Relaxed structures: SO3

Biaxial strain was applied to SO3 in the (001) plane. Positive strain is tensile. The atoms and the rest of the lattice relaxed, so that the only stress is the imposed one.

SO3 (P21/c), +0.75% biaxial strain in the (001) plane, relaxed in r2SCAN+D3(BJ):
{"group": "P2_1/c", "cell": {"a": 6.144, "b": 4.077, "c": 8.939, "beta": 110.4}, "sites": [["O", "4e", 0.0026, 0.7281, 0.1664], ["O", "4e", 0.2832, 0.69, 0.9405], ["O", "4e", 0.2938, 0.1433, 0.2068], ["S", "4e", 0.1781, 0.5228, 0.7953]]}

SO3 (P21/c), +0.75% biaxial strain in the (001) plane, relaxed in rVV10:
{"group": "P2_1/c", "cell": {"a": 6.144, "b": 4.149, "c": 8.929, "beta": 110.18}, "sites": [["O", "4e", 0.0021, 0.7228, 0.1625], ["O", "4e", 0.2888, 0.696, 0.9422], ["O", "4e", 0.2983, 0.1379, 0.2049], ["S", "4e", 0.182, 0.5285, 0.7954]]}

SO3 (P21/c), +0.75% biaxial strain in the (001) plane, relaxed in r2SCAN+rVV10:
{"group": "P2_1/c", "cell": {"a": 6.108, "b": 4.06, "c": 8.841, "beta": 110.4}, "sites": [["O", "4e", 0.0023, 0.7287, 0.1648], ["O", "4e", 0.2853, 0.692, 0.9419], ["O", "4e", 0.2954, 0.1462, 0.2063], ["S", "4e", 0.1794, 0.5223, 0.7956]]}

SO3 (P21/c), +0.75% biaxial strain in the (001) plane, relaxed in HSE06+D3(BJ):
{"group": "P2_1/c", "cell": {"a": 6.185, "b": 4.087, "c": 9.065, "beta": 109.69}, "sites": [["O", "4e", 0.0029, 0.7283, 0.1706], ["O", "4e", 0.2778, 0.6842, 0.9357], ["O", "4e", 0.2893, 0.1383, 0.2048], ["S", "4e", 0.1744, 0.5223, 0.7931]]}

SO3 (P21/c), +1.5% biaxial strain in the (001) plane, relaxed in r2SCAN+D3(BJ):
{"group": "P2_1/c", "cell": {"a": 6.189, "b": 4.107, "c": 8.932, "beta": 110.86}, "sites": [["O", "4e", 0.002, 0.7297, 0.1667], ["O", "4e", 0.2819, 0.686, 0.9421], ["O", "4e", 0.2915, 0.1422, 0.2072], ["S", "4e", 0.1768, 0.5213, 0.7958]]}

SO3 (P21/c), +1.5% biaxial strain in the (001) plane, relaxed in rVV10:
{"group": "P2_1/c", "cell": {"a": 6.19, "b": 4.18, "c": 8.916, "beta": 110.61}, "sites": [["O", "4e", 0.0014, 0.7247, 0.1627], ["O", "4e", 0.2875, 0.6919, 0.9437], ["O", "4e", 0.2958, 0.137, 0.2049], ["S", "4e", 0.1806, 0.5268, 0.7957]]}

SO3 (P21/c), +1.5% biaxial strain in the (001) plane, relaxed in r2SCAN+rVV10:
{"group": "P2_1/c", "cell": {"a": 6.153, "b": 4.091, "c": 8.836, "beta": 110.86}, "sites": [["O", "4e", 0.0018, 0.7303, 0.1651], ["O", "4e", 0.284, 0.6881, 0.9435], ["O", "4e", 0.2931, 0.145, 0.2067], ["S", "4e", 0.1781, 0.5209, 0.7961]]}

SO3 (P21/c), +1.5% biaxial strain in the (001) plane, relaxed in HSE06+D3(BJ):
{"group": "P2_1/c", "cell": {"a": 6.231, "b": 4.118, "c": 9.054, "beta": 110.12}, "sites": [["O", "4e", 0.0024, 0.7303, 0.1709], ["O", "4e", 0.2765, 0.6798, 0.9374], ["O", "4e", 0.2872, 0.1372, 0.2051], ["S", "4e", 0.1732, 0.5205, 0.7937]]}

SO3 (P21/c), +2.25% biaxial strain in the (001) plane, relaxed in r2SCAN+D3(BJ):
{"group": "P2_1/c", "cell": {"a": 6.236, "b": 4.137, "c": 8.93, "beta": 111.37}, "sites": [["O", "4e", 0.0016, 0.7308, 0.167], ["O", "4e", 0.2807, 0.6825, 0.9438], ["O", "4e", 0.2892, 0.1405, 0.2077], ["S", "4e", 0.1755, 0.5203, 0.7965]]}

SO3 (P21/c), +2.25% biaxial strain in the (001) plane, relaxed in rVV10:
{"group": "P2_1/c", "cell": {"a": 6.236, "b": 4.211, "c": 8.912, "beta": 111.07}, "sites": [["O", "4e", 0.0007, 0.7252, 0.163], ["O", "4e", 0.2866, 0.6888, 0.945], ["O", "4e", 0.2931, 0.135, 0.2049], ["S", "4e", 0.1793, 0.5263, 0.7961]]}

SO3 (P21/c), +2.25% biaxial strain in the (001) plane, relaxed in r2SCAN+rVV10:
{"group": "P2_1/c", "cell": {"a": 6.199, "b": 4.121, "c": 8.83, "beta": 111.31}, "sites": [["O", "4e", 0.0012, 0.7316, 0.1654], ["O", "4e", 0.2828, 0.6843, 0.945], ["O", "4e", 0.2906, 0.1437, 0.207], ["S", "4e", 0.1767, 0.5196, 0.7966]]}

SO3 (P21/c), +2.25% biaxial strain in the (001) plane, relaxed in HSE06+D3(BJ):
{"group": "P2_1/c", "cell": {"a": 6.277, "b": 4.148, "c": 9.038, "beta": 110.5}, "sites": [["O", "4e", 0.0016, 0.7335, 0.1711], ["O", "4e", 0.2751, 0.6746, 0.9387], ["O", "4e", 0.2846, 0.1374, 0.205], ["S", "4e", 0.1717, 0.5177, 0.794]]}

SO3 (P21/c), +2.25% biaxial strain in the (001) plane, other dimensions held, relaxed in r2SCAN+D3(BJ):
{"group": "P2_1/c", "cell": {"a": 6.235, "b": 4.137, "c": 8.97, "beta": 110.36}, "sites": [["O", "4e", 0.0022, 0.7319, 0.1676], ["O", "4e", 0.2783, 0.6809, 0.9402], ["O", "4e", 0.2884, 0.1413, 0.2053], ["S", "4e", 0.1745, 0.5193, 0.7946]]}

SO3 (P21/c), +2.25% biaxial strain in the (001) plane, other dimensions held, relaxed in rVV10:
{"group": "P2_1/c", "cell": {"a": 6.236, "b": 4.211, "c": 8.959, "beta": 110.01}, "sites": [["O", "4e", 0.0019, 0.7299, 0.1639], ["O", "4e", 0.283, 0.6837, 0.9418], ["O", "4e", 0.2931, 0.1388, 0.2034], ["S", "4e", 0.1782, 0.5218, 0.7947]]}

SO3 (P21/c), +2.25% biaxial strain in the (001) plane, other dimensions held, relaxed in r2SCAN+rVV10:
{"group": "P2_1/c", "cell": {"a": 6.199, "b": 4.121, "c": 8.87, "beta": 110.33}, "sites": [["O", "4e", 0.0021, 0.7348, 0.1661], ["O", "4e", 0.28, 0.6808, 0.9418], ["O", "4e", 0.2903, 0.1461, 0.2051], ["S", "4e", 0.1758, 0.5166, 0.7951]]}

SO3 (P21/c), +2.25% biaxial strain in the (001) plane, other dimensions held, relaxed in HSE06+D3(BJ):
{"group": "P2_1/c", "cell": {"a": 6.277, "b": 4.148, "c": 9.112, "beta": 110.13}, "sites": [["O", "4e", 0.0023, 0.7293, 0.1719], ["O", "4e", 0.2742, 0.6779, 0.9365], ["O", "4e", 0.2843, 0.1335, 0.2046], ["S", "4e", 0.1714, 0.5216, 0.7932]]}
